Relaxed structures: Ba3CaSe4

A uniaxial stress strained Ba3CaSe4 along [110]. Positive strain is tensile. Indices refer to the conventional cell of the ordered crystal (P4/mmm). On the cubic axes of the simpler crystal in which Ca and Ba aren't told apart, [110] is of the type <100>. The atoms and the rest of the lattice relaxed, so that the only stress is the imposed one.

Ba3CaSe4 (P4/mmm), relaxed in r2SCAN+D3(BJ)-ATM:
{"group": "P4/mmm", "cell": {"a": 4.589, "c": 12.883}, "sites": [["Ba", "1a", 0, 0, 0], ["Ba", "2h", 0.5, 0.5, 0.2566], ["Ca", "1b", 0, 0, 0.5], ["Se", "1c", 0.5, 0.5, 0], ["Se", "1d", 0.5, 0.5, 0.5], ["Se", "2g", 0, 0, 0.2638]]}

Ba3CaSe4 (P4/mmm), -1.5% uniaxial strain along [110], relaxed in r2SCAN:
{"group": "Cmmm", "cell": {"a": 6.424, "b": 6.535, "c": 12.971}, "sites": [["Ba", "2a", 0, 0, 0], ["Ba", "4l", 0, 0.5, 0.2569], ["Ca", "2d", 0, 0, 0.5], ["Se", "2b", 0, 0.5, 0], ["Se", "2c", 0, 0.5, 0.5], ["Se", "4k", 0, 0, 0.2639]]}

Ba3CaSe4 (P4/mmm), -1.5% uniaxial strain along [110], relaxed in PBEsol:
{"group": "Cmmm", "cell": {"a": 6.334, "b": 6.443, "c": 12.791}, "sites": [["Ba", "2a", 0, 0, 0], ["Ba", "4l", 0, 0.5, 0.2565], ["Ca", "2d", 0, 0, 0.5], ["Se", "2b", 0, 0.5, 0], ["Se", "2c", 0, 0.5, 0.5], ["Se", "4k", 0, 0, 0.2634]]}

Ba3CaSe4 (P4/mmm), -3% uniaxial strain along [110], relaxed in r2SCAN:
{"group": "Cmmm", "cell": {"a": 6.326, "b": 6.55, "c": 13.0}, "sites": [["Ba", "2a", 0, 0, 0], ["Ba", "4l", 0, 0.5, 0.2569], ["Ca", "2d", 0, 0, 0.5], ["Se", "2b", 0, 0.5, 0], ["Se", "2c", 0, 0.5, 0.5], ["Se", "4k", 0, 0, 0.264]]}

Ba3CaSe4 (P4/mmm), -3% uniaxial strain along [110], relaxed in PBEsol:
{"group": "Cmmm", "cell": {"a": 6.237, "b": 6.456, "c": 12.817}, "sites": [["Ba", "2a", 0, 0, 0], ["Ba", "4l", 0, 0.5, 0.2565], ["Ca", "2d", 0, 0, 0.5], ["Se", "2b", 0, 0.5, 0], ["Se", "2c", 0, 0.5, 0.5], ["Se", "4k", 0, 0, 0.2634]]}

Ba3CaSe4 (P4/mmm), -4.5% uniaxial strain along [110], relaxed in r2SCAN:
{"group": "Cmmm", "cell": {"a": 6.228, "b": 6.565, "c": 13.03}, "sites": [["Ba", "2a", 0, 0, 0], ["Ba", "4l", 0, 0.5, 0.2569], ["Ca", "2d", 0, 0, 0.5], ["Se", "2b", 0, 0.5, 0], ["Se", "2c", 0, 0.5, 0.5], ["Se", "4k", 0, 0, 0.2641]]}

Ba3CaSe4 (P4/mmm), -4.5% uniaxial strain along [110], relaxed in PBEsol:
{"group": "Cmmm", "cell": {"a": 6.141, "b": 6.47, "c": 12.844}, "sites": [["Ba", "2a", 0, 0, 0], ["Ba", "4l", 0, 0.5, 0.2565], ["Ca", "2d", 0, 0, 0.5], ["Se", "2b", 0, 0.5, 0], ["Se", "2c", 0, 0.5, 0.5], ["Se", "4k", 0, 0, 0.2636]]}

Ba3CaSe4 (P4/mmm), -4.5% uniaxial strain along [110], relaxed in r2SCAN+D3(BJ)-ATM:
{"group": "Cmmm", "cell": {"a": 6.198, "b": 6.531, "c": 12.963}, "sites": [["Ba", "2a", 0, 0, 0], ["Ba", "4l", 0, 0.5, 0.2567], ["Ca", "2d", 0, 0, 0.5], ["Se", "2b", 0, 0.5, 0], ["Se", "2c", 0, 0.5, 0.5], ["Se", "4k", 0, 0, 0.264]]}

Ba3CaSe4 (P4/mmm), -4.5% uniaxial strain along [110], other dimensions held, relaxed in r2SCAN:
{"group": "Cmmm", "cell": {"a": 6.228, "b": 6.521, "c": 12.944}, "sites": [["Ba", "2a", 0, 0, 0], ["Ba", "4l", 0, 0.5, 0.2566], ["Ca", "2d", 0, 0, 0.5], ["Se", "2b", 0, 0.5, 0], ["Se", "2c", 0, 0.5, 0.5], ["Se", "4k", 0, 0, 0.2639]]}

Ba3CaSe4 (P4/mmm), -4.5% uniaxial strain along [110], other dimensions held, relaxed in PBEsol:
{"group": "Cmmm", "cell": {"a": 6.141, "b": 6.43, "c": 12.765}, "sites": [["Ba", "2a", 0, 0, 0], ["Ba", "4l", 0, 0.5, 0.2562], ["Ca", "2d", 0, 0, 0.5], ["Se", "2b", 0, 0.5, 0], ["Se", "2c", 0, 0.5, 0.5], ["Se", "4k", 0, 0, 0.2634]]}
